Crystal record: MgZn2V2O8 (C2/m)

MgZn2V2O8 was built from Mg3V2O8 (R-3m) by replacing 66.7% of the Mg by Zn in an ordered pattern.

HSE06: hybrid DFT (our DFT code), gave the structure
r2SCAN: meta-GGA DFT (our DFT code), relaxed for itself
RPA@r2SCAN: random-phase approximation (VASP), at the HSE06 geometry
PET-OMAD-S+D3(BJ): machine-learned potential, relaxed for itself

Computing times, on virtual CPUs of a shared AMD EPYC server
Method | k-points | One run
HSE06 (our DFT code) | 4×4×4 | 56 s on 2 CPUs
r2SCAN (our DFT code) | 6×6×6 | 67 s on 1 CPU
r2SCAN+D3(BJ)-ATM (our DFT code) | 6×6×6 | 38 s on 1 CPU
HISS (our DFT code) | 3×3×3 | 50 s on 1 CPU
RPA@r2SCAN (VASP) | n/a | not given
PET-OMAD-S+D3(BJ) | n/a | under 1 s on 1 CPU
One run is the wall time to compute the 13-atom cell from scratch, at fixed geometry with those k-points, plus any analysis of its bands, orbitals and charges, which differs between methods. Semilocal runs correct the energies, forces and stresses of HSE06 (our DFT code) and HISS (our DFT code) for a coarse k-mesh, and a single run's time leaves them out. The RPA's time for a cell covers about twenty starts of its program, on the primitive cell and several k-meshes, which count as one run.

The RPA's numerical error is about 5 meV per atom in a crystal with a clear gap and 15 in one without, or at times three times that, so it doesn't resolve smaller differences.

data_MgZn2V2O8
_symmetry_space_group_name_H-M 'C2/m'
_symmetry_Int_Tables_number 12
_cell_length_a 9.872
_cell_length_b 5.974
_cell_length_c 5.766
_cell_angle_alpha 90
_cell_angle_beta 122.05
_cell_angle_gamma 90
loop_
_atom_site_label
_atom_site_fract_x
_atom_site_fract_y
_atom_site_fract_z
O1 0.7561 0 0.2435
O2 0.008 0.2704 0.2666
O3 0.2651 0 0.2828
Mg1 0 0 0.5
Zn1 0.25 0.25 0
V1 0.6239 0 0.3738

Mg has 6 O at 2.05 to 2.13 Å; V has 4 O at 1.68 to 1.82 Å; Zn has 6 O at 2.03 to 2.17 Å.

Property | HSE06 | r2SCAN | RPA@r2SCAN | PET-OMAD-S+D3(BJ)
Band gap (eV) | 4.62 | 3.17 | n/a | n/a
Formation energy (eV/atom) | −2.226 | −2.361 | −2.276 | n/a
Volume per atom (Å³) | 11.09 | 11.01 | n/a | 10.75
Bulk modulus (GPa) | 127 | 133 | n/a | 133
Harmonic-mean hole mass (m_e) | n/a | 1.47 | n/a | n/a
Shear modulus (GPa) | 57 | 58 | n/a | 63

In HSE06 the gap is indirect.

At 0 K, PBEsol in our DFT code finds no imaginary vibration at the zone centre. In RPA@r2SCAN (VASP), at the HSE06 geometry, this crystal's energy of mixing from Mg3V2O8 and Zn3V2O8 in the R-3m structure is −5.1 meV/atom.